Relaxed structures: La2Rh4ZnGe3

One point defect at a time was put into La2Rh4ZnGe3: Rh-on-Ge antisite (4-fold site); Rh-on-Ge antisite (5-fold site); La vacancy. The perfect cell has 30 atoms. Its lattice was held, and the atoms relaxed.

La2Rh4ZnGe3 (P-4m2), relaxed in PBEsol:
{"group": "P-4m2", "cell": {"a": 4.207, "c": 10.229}, "sites": [["Ge", "1d", 0, 0, 0.5], ["Ge", "2g", 0, 0.5, 0.1271], ["La", "2g", 0, 0.5, 0.7459], ["Rh", "1a", 0, 0, 0], ["Rh", "1b", 0.5, 0.5, 0], ["Rh", "2g", 0, 0.5, 0.3671], ["Zn", "1c", 0.5, 0.5, 0.5]]}

A neutral Rh-on-Ge antisite (4-fold site) in La2Rh4ZnGe3 (P-4m2), 30-atom cell, relaxed in r2SCAN:
{"group": "C222", "cell": {"a": 6.016, "b": 18.047, "c": 10.238}, "sites": [["Ge", "4h", 0, 0.3372, 0.5], ["Ge", "4k", 0.25, 0.25, 0.1347], ["Ge", "8l", 0.2495, 0.086, 0.8789], ["La", "4k", 0.25, 0.25, 0.7388], ["La", "8l", 0.2483, 0.4182, 0.2509], ["Rh", "2a", 0, 0, 0], ["Rh", "2b", 0, 0.5, 0], ["Rh", "2d", 0, 0, 0.5], ["Rh", "4g", 0, 0.1698, 0], ["Rh", "4g", 0, 0.3306, 0], ["Rh", "4k", 0.25, 0.25, 0.3818], ["Rh", "8l", 0.2378, 0.4171, 0.6415], ["Zn", "2c", 0, 0.5, 0.5], ["Zn", "4h", 0, 0.1566, 0.5]]}

A neutral Rh-on-Ge antisite (4-fold site) in La2Rh4ZnGe3 (P-4m2), 30-atom cell, relaxed in PBEsol:
{"group": "C222", "cell": {"a": 5.95, "b": 17.85, "c": 10.229}, "sites": [["Ge", "4h", 0, 0.3372, 0.5], ["Ge", "4k", 0.25, 0.25, 0.1361], ["Ge", "8l", 0.2496, 0.0861, 0.8787], ["La", "4k", 0.25, 0.25, 0.7384], ["La", "8l", 0.2492, 0.4185, 0.2507], ["Rh", "2a", 0, 0, 0], ["Rh", "2b", 0, 0.5, 0], ["Rh", "2d", 0, 0, 0.5], ["Rh", "4g", 0, 0.1701, 0], ["Rh", "4g", 0, 0.3302, 0], ["Rh", "4k", 0.25, 0.25, 0.3807], ["Rh", "8l", 0.2376, 0.4171, 0.6429], ["Zn", "2c", 0, 0.5, 0.5], ["Zn", "4h", 0, 0.1563, 0.5]]}

A neutral Rh-on-Ge antisite (5-fold site) in La2Rh4ZnGe3 (P-4m2), 30-atom cell, relaxed in r2SCAN:
30
Lattice="4.2538 4.2538 0 -8.5076 4.2538 0 0 0 10.2376" pbc="T T T"
Rh 0.007 0.032 0.03
Rh -2.095 2.133 0.025
Rh 2.095 2.121 0.025
Rh -0.007 4.222 0.03
Rh -4.254 4.254 0.039
Rh -2.127 6.381 0.046
Ge -2.11 4.238 1.31
Ge -6.398 4.27 1.31
Ge 2.127 4.254 1.273
La -4.265 2.139 2.545
La -4.243 6.368 2.545
La 0 2.127 2.586
Rh -2.142 4.241 3.792
Rh -6.366 4.266 3.792
Rh 2.127 4.254 3.755
Zn -2.268 2.108 5.124
Ge 0.001 4.352 5.082
Zn -6.24 6.4 5.124
Zn -2.127 6.381 5.12
Ge -4.255 8.409 5.082
Ge -4.254 4.254 5.17
Rh 0 2.127 6.122
Rh -4.181 6.37 6.557
Rh -0.073 6.392 6.557
La -2.068 4.172 7.729
La -6.44 4.336 7.729
La 2.127 4.254 7.765
Rh 0 2.127 8.555
Ge -4.252 6.39 9.018
Ge -0.002 6.372 9.018

A neutral Rh-on-Ge antisite (5-fold site) in La2Rh4ZnGe3 (P-4m2), 30-atom cell, relaxed in PBEsol:
30
Lattice="4.2072 4.2072 0 -8.4145 4.2072 0 0 0 10.2288" pbc="T T T"
Rh 0.004 0.049 0.019
Rh -2.056 2.105 0.013
Rh 2.056 2.102 0.013
Rh -4.207 4.207 0.04
Rh -0.004 4.158 0.019
Rh -2.104 6.311 0.05
Ge -6.33 4.228 1.314
Ge -2.084 4.186 1.314
Ge 2.104 4.207 1.288
La -4.223 2.12 2.544
La -4.191 6.295 2.544
La 0 2.104 2.598
Rh 2.104 4.207 3.748
Rh -6.298 4.226 3.771
Rh -2.117 4.189 3.771
Zn -2.251 2.087 5.127
Ge -0.003 4.314 5.083
Zn -6.163 6.328 5.127
Zn -2.104 6.311 5.103
Ge -4.205 8.308 5.083
Ge -4.207 4.207 5.158
Rh 0 2.104 6.126
Rh -4.122 6.288 6.57
Rh -0.085 6.334 6.57
La -2.048 4.129 7.719
La 2.104 4.207 7.749
La -6.367 4.285 7.719
Rh 0 2.104 8.546
Ge -4.21 6.325 9.01
Ge 0.003 6.297 9.01

A neutral La vacancy in La2Rh4ZnGe3 (P-4m2), 30-atom cell, relaxed in r2SCAN:
29
Lattice="4.2538 4.2538 0 -8.5076 4.2538 0 0 0 10.2376" pbc="T T T"
Rh -2.141 2.135 0.028
Rh -0.004 4.268 0.029
Rh -6.367 6.373 0.028
Rh -4.25 8.494 0.029
Ge -6.386 4.253 1.309
Ge -2.122 4.255 1.309
Ge 2.127 4.254 1.284
La -4.224 2.118 2.608
La -4.284 6.39 2.608
Rh -6.396 4.23 3.783
Rh -2.112 4.277 3.783
Rh 2.127 4.254 3.757
Zn -1.971 2.125 5.03
Zn 1.971 2.129 5.03
Ge -0.028 0.089 5.078
Ge 0.028 4.165 5.078
Ge -4.254 4.254 5.102
Zn -2.127 6.381 5.147
Rh -4.156 2.078 6.399
Rh -4.352 6.43 6.399
Rh 0 2.127 6.589
La -6.374 4.248 7.63
La -2.134 4.259 7.63
La 2.127 4.254 7.667
Ge -4.257 6.385 8.941
Ge 0.003 6.377 8.941
Ge 0 2.127 9.046
Rh -4.254 4.254 10.234
Rh -2.127 6.381 10.231

A neutral La vacancy in La2Rh4ZnGe3 (P-4m2), 30-atom cell, relaxed in PBEsol:
29
Lattice="4.2072 4.2072 0 -8.4145 4.2072 0 0 0 10.2288" pbc="T T T"
Rh -2.12 2.109 0.019
Rh -4.207 4.207 0
Rh -0.002 4.223 0.018
Rh -6.294 6.305 0.019
Rh -4.205 8.398 0.018
Ge -6.32 4.21 1.315
Ge -2.094 4.204 1.315
Ge 2.104 4.207 1.295
La -4.181 2.096 2.606
La -4.233 6.318 2.606
Rh 2.104 4.207 3.744
Rh -6.317 4.179 3.769
Rh -2.097 4.236 3.769
Zn -1.965 2.105 5.033
Zn 1.965 2.103 5.033
Ge -0.022 0.088 5.069
Ge 0.022 4.12 5.069
Ge -4.207 4.207 5.107
Zn -2.104 6.311 5.152
Rh 0.096 6.259 6.412
Rh -4.303 6.363 6.412
Rh 0 2.104 6.59
La -6.305 4.204 7.628
La -2.11 4.211 7.628
La 2.104 4.207 7.658
Ge -4.209 2.104 8.921
Ge -4.205 6.31 8.921
Ge 0 2.104 9.027
Rh -2.104 6.311 10.225
